Relaxed structures: NaCdSb

One point defect at a time was put into NaCdSb: Na vacancy; Cd vacancy. The perfect cell has 24 atoms. Its lattice was held, and the atoms relaxed.

NaCdSb (Pnma), relaxed in PBEsol (VASP):
{"group": "Pnma", "cell": {"a": 7.927, "b": 4.735, "c": 8.423}, "sites": [["Cd", "4c", 0.1515, 0.75, 0.4226], ["Na", "4c", 0.0122, 0.75, 0.8191], ["Sb", "4c", 0.221, 0.25, 0.6046]]}

A neutral Na vacancy in NaCdSb (Pnma), 24-atom cell, relaxed in r2SCAN (VASP):
23
Lattice="-7.9796 4.7498 0 7.9796 4.7498 0 0 4.7498 -8.5136" pbc="T T T"
Cd -5.167 8.312 -7.882
Cd 2.723 8.312 -7.817
Sb 5.726 8.312 -7.665
Sb -2.216 8.312 -7.614
Na 0.082 5.928 -6.963
Na 0.082 10.696 -6.963
Na -3.881 5.893 -5.741
Na 4.098 5.981 -5.741
Sb -6.225 8.312 -5.162
Sb 1.778 8.312 -5.116
Cd -1.287 3.562 -4.934
Cd -1.172 8.312 -4.927
Cd 1.269 5.949 -3.573
Cd 1.269 10.676 -3.573
Sb -1.714 5.941 -3.373
Sb 6.266 5.934 -3.373
Na -4.08 8.312 -2.714
Na -0.14 3.562 -1.569
Na -0.076 8.312 -1.552
Sb 2.216 5.92 -0.869
Sb -5.764 5.954 -0.869
Cd -2.833 5.877 -0.731
Cd 5.147 5.998 -0.731

A neutral Na vacancy in NaCdSb (Pnma), 24-atom cell, relaxed in PBEsol (VASP):
23
Lattice="-7.9274 4.7348 0 7.9274 4.7348 0 0 4.7348 -8.423" pbc="T T T"
Cd -5.144 8.286 -7.788
Cd 2.684 8.286 -7.734
Sb 5.663 8.286 -7.595
Sb -2.221 8.286 -7.527
Na 0.078 5.916 -6.887
Na 0.078 10.656 -6.887
Na -3.869 5.871 -5.692
Na 4.058 5.966 -5.692
Sb -6.211 8.286 -5.104
Sb 1.754 8.286 -5.049
Cd -1.285 3.551 -4.896
Cd -1.172 8.286 -4.866
Cd 1.259 5.926 -3.533
Cd 1.259 10.645 -3.533
Sb -1.691 5.913 -3.341
Sb 6.236 5.924 -3.341
Na -4.04 8.286 -2.677
Na -0.123 3.551 -1.547
Na -0.056 8.286 -1.536
Sb -5.697 5.93 -0.862
Sb 2.23 5.908 -0.862
Cd -2.794 5.858 -0.72
Cd 5.133 5.979 -0.72

A neutral Cd vacancy in NaCdSb (Pnma), 24-atom cell, relaxed in r2SCAN (VASP):
23
Lattice="-7.9796 4.7498 0 7.9796 4.7498 0 0 4.7498 -8.5136" pbc="T T T"
Cd -5.261 8.312 -7.89
Sb 5.955 8.312 -7.667
Sb -2.28 8.312 -7.632
Na 0.143 5.983 -6.966
Na 0.143 10.641 -6.966
Na -3.944 5.727 -5.958
Na 4.036 6.147 -5.958
Sb 1.742 8.312 -5.195
Sb -6.182 8.312 -5.107
Cd -1.171 3.562 -4.917
Cd -1.23 8.312 -4.914
Cd 1.243 6.009 -3.536
Cd 1.243 10.615 -3.536
Sb -1.791 5.925 -3.366
Sb 6.189 5.949 -3.366
Na -4.121 8.312 -2.66
Na 3.804 8.312 -2.677
Na 0.014 8.312 -1.565
Na -0.085 3.562 -1.496
Sb 2.231 5.838 -0.835
Sb -5.749 6.036 -0.835
Cd 5.136 5.869 -0.64
Cd -2.843 6.005 -0.64

A neutral Cd vacancy in NaCdSb (Pnma), 24-atom cell, relaxed in PBEsol (VASP):
23
Lattice="-7.9274 4.7348 0 7.9274 4.7348 0 0 4.7348 -8.423" pbc="T T T"
Cd -5.242 8.286 -7.809
Sb 5.875 8.286 -7.582
Sb -2.289 8.286 -7.547
Na 0.118 5.946 -6.89
Na 0.118 10.626 -6.89
Na -3.926 5.726 -5.881
Na 4.001 6.111 -5.881
Sb 1.727 8.286 -5.177
Sb -6.157 8.286 -5.048
Cd -1.172 3.551 -4.862
Cd -1.209 8.286 -4.866
Cd 1.251 5.999 -3.501
Cd 1.251 10.573 -3.501
Sb -1.754 5.91 -3.33
Sb 6.174 5.927 -3.33
Na 3.775 8.286 -2.652
Na -4.064 8.286 -2.642
Na -0.072 3.551 -1.484
Na 0.01 8.286 -1.542
Sb 2.229 5.807 -0.815
Sb -5.698 6.03 -0.815
Cd 5.111 5.861 -0.637
Cd -2.816 5.976 -0.637
